Monoclinic SrNa2SeS from first principles

SrNa2SeS was built from SrAg2S2 (P-3m1) by replacing Ag by Na, then replacing 50% of the S by Se in an ordered pattern.

How was it computed?
PBEsol: plane-wave DFT (GPAW), gave the structure
HSE06: hybrid DFT (VASP), at the PBEsol geometry
SevenNet-0: machine-learned potential, relaxed for itself

Computing times, on virtual CPUs of a shared AMD EPYC server
Method | k-points | One run
PBEsol (GPAW) | 6×6×6 | 4.2 min on 6 CPUs
r2SCAN (VASP) | 6×6×6 | not given
HSE06 (VASP) | 3×3×3 | not given
RPA@r2SCAN (VASP) | n/a | not given
SevenNet-0 | n/a | under 1 s on 1 CPU
One run is the wall time to compute the 10-atom cell from scratch, at fixed geometry with those k-points, plus any analysis of its bands, orbitals and charges, which differs between methods. The RPA's time for a cell covers about twenty starts of its program, on the primitive cell and several k-meshes, which count as one run.

The formation energy's elemental references include the S8 molecule.

What does the calculation predict?
Band gap (eV): PBEsol gives 2.53, HSE06 gives 3.64
Formation energy (eV/atom): PBEsol gives −1.465, SevenNet-0 gives −1.469
Volume per atom (Å³): PBEsol gives 25.68, SevenNet-0 gives 26.75
Bulk modulus (GPa): SevenNet-0 gives 32
Harmonic-mean electron mass (m_e): PBEsol gives 0.244
Harmonic-mean hole mass (m_e): PBEsol gives 0.77

In PBEsol the gap is direct in this ordered cell; the valence edge is mainly Se p; the conduction edge is mainly Na s, S s and Se s. The hybrid DD-r2SCANH in the program VASP has no result, as it needs a permittivity, and no sound one was reached.

What is known of its stability?
At 0 K, SevenNet-0 finds no imaginary vibration in a supercell of 80 atoms. Its PBEsol energy of mixing from SrNa2S2 and SrNa2Se2 in the P-3m1 structure is +6 meV/atom. The RPA's numerical error is about 5 meV per atom in a crystal with a clear gap and 15 in one without, or at times three times that, so it doesn't resolve smaller differences. In RPA@r2SCAN (VASP), at the PBEsol geometry and so with some strain energy, this crystal's formation energy from the elements is −1.760 eV/atom, and its energy of mixing from SrNa2S2 and SrNa2Se2 in the P-3m1 structure is 6.1 meV/atom.

Where are the atoms?
The crystal is monoclinic (C2/m). Its primitive cell in extended XYZ format, in Å:
10
Lattice="-4.4945 0 0 0 7.7846 0.0045 2.2472 -3.8965 -7.3425" pbc="T T T"
Se -2.247 6.496 -1.705
Se 0 -2.608 -5.633
S 0 2.584 -1.662
S -2.247 1.304 -5.676
Sr 0 0 0
Sr -2.247 3.892 0.002
Na -2.247 -1.213 -4.616
Na 0 2.503 -4.623
Na 0 5.102 -2.722
Na -2.247 1.385 -2.715